Computed properties of TaRu3O8 (Cmmm)

This crystal was derived from NbRu3O8 (Cmmm; itself made from RuO2 by substitution) by replacing Nb by Ta.

Method
PBE: plane-wave DFT (VASP), gave the structure
MACE-MPA-0: machine-learned potential, relaxed for itself

Computing times, on virtual CPUs of a shared server
Method | k-points | One run
PBE (VASP) | 7×7×6 | 4.2 min on 2 CPUs
SCAN (VASP) | 7×7×6 | 4.3 min on 4 CPUs
MACE-MPA-0 | n/a | under 1 s on 1 CPU
One run is the wall time to compute the 12-atom cell from scratch, at fixed geometry with those k-points, plus any analysis of its bands, orbitals and charges, which differs between methods.

The density of states is a broadened average over interpolated bands, and can be 20% or more from the value at the Fermi level itself.

Structure
The crystal is orthorhombic (Cmmm). Its primitive cell in POSCAR format:
TaRu3O8
1.0
0 -3.3647 3.3048
0 3.3647 3.3048
-5.9616 0 0
O Ta Ru
8 1 3
Direct
0.2027 0.7973 0.2443
0.7973 0.2027 0.2443
0.309 0.309 0
0.691 0.691 0
0.2027 0.7973 0.7557
0.7973 0.2027 0.7557
0.2881 0.2881 0.5
0.7119 0.7119 0.5
0 0 0
0.5 0.5 0.2649
0.5 0.5 0.7351
0 0 0.5

Properties
Property | Method and value
Formation energy (eV/atom) | PBE gives −1.510
Volume per atom (Å³) | PBE gives 11.05, MACE-MPA-0 gives 11.22
Bulk modulus (GPa) | MACE-MPA-0 gives 211
Density of states within 0.4 eV of E_F (states/eV per atom) | PBE gives 0.59

It has no band gap in PBE, and the states at the Fermi level are mainly Ru d and O p. The tight-binding model GFN1-xTB disagrees on the bulk modulus, giving 157 GPa.

Stability
At 0 K, MACE-MPA-0 finds a vibration that is very soft or unstable.